Crystal record: BiTaS2 (R-3m)

This crystal was modelled from YTaS2 (R-3m; itself made from ZrC by substitution) by replacing Y by Bi.

Structure relaxed by PBE in the program VASP. Also run on that structure: SCAN (VASP). Relaxed separately: the machine-learned potential PET-OMAD-S.

Computing times, on virtual CPUs of a shared server
Method | k-points | One run
PBE (VASP) | 11×11×11 | 2.9 min on 1 CPU
SCAN (VASP) | 11×11×11 | 3.5 min on 6 CPUs
PET-OMAD-S | n/a | under 1 s on 1 CPU
One run is the wall time to compute the 4-atom cell from scratch, at fixed geometry with those k-points, plus any analysis of its bands, orbitals and charges, which differs between methods.

The cell's proportions changed by 33% as it relaxed. A machine-learned potential finds that this structure, once disturbed, distorts and gains at least 356 meV per atom. The density of states is a broadened average over interpolated bands, and can be 20% or more from the value at the Fermi level itself. The formation energy's elemental references include the S8 molecule. The Fermi velocity is from interpolated bands, which at times puts it 10 to 20% too low.

Formation energy (eV/atom): PBE gives 0.017, PET-OMAD-S gives −0.150
Volume per atom (Å³): PBE gives 20.46, PET-OMAD-S gives 19.36
Bulk modulus (GPa): PET-OMAD-S gives 95
Density of states at E_F (states/eV per atom): PBE gives 0.65, SCAN gives 0.58
Mean Fermi velocity (10⁵ m/s): PBE gives 4.3, SCAN gives 4.6

It has no band gap in PBE, and the states at the Fermi level are mainly Ta d.

At 0 K, PET-OMAD-S finds it unstable, with imaginary vibration at the zone centre (down to 95i cm⁻¹).

{"space_group": "R-3m (No. 166, hexagonal axes)", "abc_angstrom": [4.348, 4.348, 14.994], "angles": [90, 90, 120], "sites": [["S", "6c", 0, 0, 0.2925], ["Bi", "3b", 0, 0, 0.5], ["Ta", "3a", 0, 0, 0]]}